Tetragonal Ti4FeAu3 from first principles

Ti4FeAu3 was built from Ti4MnAu3 (P4/mmm) by replacing Mn by Fe.

How was it computed?
The geometry is from r2SCAN (VASP, 500 eV cutoff) under symmetry constraints. Values from PBEsol (VASP) and the machine-learned potential MACE-MPA-0 follow a separate relaxation.

Computing times, on virtual CPUs of a shared Intel Xeon server
Method | k-points | One run
r2SCAN (VASP) | 13×13×3 | not given
r2SCAN (GPAW) | 13×13×3 | 2.9 min on 8 CPUs
PBEsol (VASP) | 13×13×3 | not given
v2-sregTM (VASP) | 13×13×3 | not given
MACE-MPA-0 | n/a | under 1 s on 1 CPU
PBEsol+DMFT (w2dynamics) | 12×12×2 | not given
One run is the wall time to compute the 8-atom cell from scratch, at fixed geometry with those k-points, plus any analysis of its bands, orbitals and charges, which differs between methods. DMFT's k-points and times are for primitive cells, which can have fewer atoms, and one run covers its bands and all the iterations of its loop.

The properties listed below are for a state with no moment on Fe. The density of states is a broadened average over interpolated bands, and can be 20% or more from the value at the Fermi level itself.

Where are the atoms?
The crystal is tetragonal (P4/mmm). Its primitive cell in extended XYZ format, in Å:
8
Lattice="2.9093 0 0 0 2.9093 0 0 0 14.9077" pbc="T T T"
Ti 0 0 1.49
Ti 0 0 13.418
Ti 0 0 5.473
Ti 0 0 9.435
Fe 1.455 1.455 0
Au 1.455 1.455 7.454
Au 1.455 1.455 3.489
Au 1.455 1.455 11.419

What is known of its stability?
At 0 K, MACE-MPA-0 finds no imaginary vibration in a supercell of 32 atoms.

What does the calculation predict?
Property | Method and value
Formation energy (eV/atom) | r2SCAN gives −0.326, PBEsol gives −0.405, MACE-MPA-0 gives −0.357
Volume per atom (Å³) | r2SCAN gives 15.77, PBEsol gives 15.35, MACE-MPA-0 gives 16.15
Bulk modulus (GPa) | MACE-MPA-0 gives 134
Density of states at E_F (states/eV per atom) | r2SCAN gives 1.05, PBEsol gives 1.12

It has no band gap in r2SCAN, and the states at the Fermi level are mainly Ti d. Dynamical mean-field theory (PBEsol+DMFT in w2dynamics; U = 6.6 eV and J = 0.82 eV on Fe d; U = 3.7 eV and J = 0.57 eV on Ti d) describes the paramagnet at 600 K. Such results depend on U and J. The paramagnet is a Fermi liquid. It has a mass enhancement of 1.4 and no large unscreened d moment.